Relaxed structures: Hg3As2

In Hg3As2, every As atom was replaced by P, Sb or Bi. Each began in the structure of Hg3As2, and the atoms and the lattice relaxed within its symmetry.

Hg3As2 (Pn-3m), unstable to distortion according to a learned potential, relaxed in PBE (VASP):
{"group": "Pn-3m", "origin": 2, "cell": {"a": 6.58}, "sites": [["As", "4b", 0, 0, 0], ["Hg", "6d", 0.25, 0.25, 0.75]]}

Hg3Sb2 (Pn-3m), unstable to distortion according to a learned potential, relaxed in PBE (VASP):
{"group": "Pn-3m", "origin": 2, "cell": {"a": 6.919}, "sites": [["Hg", "6d", 0.25, 0.25, 0.75], ["Sb", "4b", 0, 0, 0]]}

Hg3P2 (Pn-3m), held on the lattice of Hg3As2, relaxed in PBE (VASP):
{"group": "Pn-3m", "origin": 2, "cell": {"a": 6.58}, "sites": [["Hg", "6d", 0.25, 0.25, 0.75], ["P", "4b", 0, 0, 0]]}
